Relaxed structures: Pb4SSeTe2

A uniaxial stress strained Pb4SSeTe2 along [100]. Positive strain is tensile. Indices refer to the conventional cell of the ordered crystal (C2/m). The atoms and the rest of the lattice relaxed, so that the only stress is the imposed one.

Pb4SSeTe2 (C2/m), relaxed in rev-vdW-DF2 (CP2K):
{"group": "C2/m", "cell": {"a": 14.958, "b": 4.51, "c": 7.811, "beta": 100.02}, "sites": [["Pb", "4i", 0.1133, 0.5, 0.3782], ["Pb", "4i", 0.1158, 0, 0.8646], ["S", "2c", 0, 0, 0.5], ["Se", "2b", 0, 0.5, 0], ["Te", "4i", 0.2464, 0, 0.249]]}

Pb4SSeTe2 (C2/m), -1.5% uniaxial strain along [100], relaxed in LDA (VASP):
{"group": "C2/m", "cell": {"a": 14.221, "b": 4.394, "c": 7.584, "beta": 100.01}, "sites": [["Pb", "4i", 0.1126, 0.5, 0.3784], ["Pb", "4i", 0.1151, 0, 0.8638], ["S", "2c", 0, 0, 0.5], ["Se", "2b", 0, 0.5, 0], ["Te", "4i", 0.2461, 0, 0.2489]]}

Pb4SSeTe2 (C2/m), -1.5% uniaxial strain along [100], relaxed in rev-vdW-DF2 (CP2K):
{"group": "C2/m", "cell": {"a": 14.734, "b": 4.54, "c": 7.836, "beta": 99.97}, "sites": [["Pb", "4i", 0.1133, 0.5, 0.3783], ["Pb", "4i", 0.1155, 0, 0.8642], ["S", "2c", 0, 0, 0.5], ["Se", "2b", 0, 0.5, 0], ["Te", "4i", 0.2463, 0, 0.2489]]}

Pb4SSeTe2 (C2/m), -0.75% uniaxial strain along [100], relaxed in LDA (VASP):
{"group": "C2/m", "cell": {"a": 14.329, "b": 4.378, "c": 7.57, "beta": 100.03}, "sites": [["Pb", "4i", 0.1127, 0.5, 0.3784], ["Pb", "4i", 0.1152, 0, 0.864], ["S", "2c", 0, 0, 0.5], ["Se", "2b", 0, 0.5, 0], ["Te", "4i", 0.2461, 0, 0.2489]]}

Pb4SSeTe2 (C2/m), -0.75% uniaxial strain along [100], relaxed in rev-vdW-DF2 (CP2K):
{"group": "C2/m", "cell": {"a": 14.846, "b": 4.524, "c": 7.825, "beta": 100.0}, "sites": [["Pb", "4i", 0.1133, 0.5, 0.3782], ["Pb", "4i", 0.1156, 0, 0.8644], ["S", "2c", 0, 0, 0.5], ["Se", "2b", 0, 0.5, 0], ["Te", "4i", 0.2464, 0, 0.2489]]}

Pb4SSeTe2 (C2/m), +0.75% uniaxial strain along [100], relaxed in LDA (VASP):
{"group": "C2/m", "cell": {"a": 14.546, "b": 4.349, "c": 7.543, "beta": 100.05}, "sites": [["Pb", "4i", 0.1128, 0.5, 0.3783], ["Pb", "4i", 0.1156, 0, 0.8644], ["S", "2c", 0, 0, 0.5], ["Se", "2b", 0, 0.5, 0], ["Te", "4i", 0.2462, 0, 0.249]]}

Pb4SSeTe2 (C2/m), +0.75% uniaxial strain along [100], relaxed in rev-vdW-DF2 (CP2K):
{"group": "C2/m", "cell": {"a": 15.07, "b": 4.496, "c": 7.798, "beta": 100.04}, "sites": [["Pb", "4i", 0.1133, 0.5, 0.3781], ["Pb", "4i", 0.116, 0, 0.8648], ["S", "2c", 0, 0, 0.5], ["Se", "2b", 0, 0.5, 0], ["Te", "4i", 0.2464, 0, 0.249]]}

Pb4SSeTe2 (C2/m), +1.5% uniaxial strain along [100], relaxed in LDA (VASP):
{"group": "C2/m", "cell": {"a": 14.654, "b": 4.335, "c": 7.53, "beta": 100.08}, "sites": [["Pb", "4i", 0.1128, 0.5, 0.3782], ["Pb", "4i", 0.1158, 0, 0.8645], ["S", "2c", 0, 0, 0.5], ["Se", "2b", 0, 0.5, 0], ["Te", "4i", 0.2462, 0, 0.2491]]}

Pb4SSeTe2 (C2/m), +1.5% uniaxial strain along [100], other dimensions held, relaxed in LDA (VASP):
{"group": "C2/m", "cell": {"a": 14.654, "b": 4.364, "c": 7.56, "beta": 100.2}, "sites": [["Pb", "4i", 0.1128, 0.5, 0.378], ["Pb", "4i", 0.1157, 0, 0.8644], ["S", "2c", 0, 0, 0.5], ["Se", "2b", 0, 0.5, 0], ["Te", "4i", 0.2463, 0, 0.2491]]}
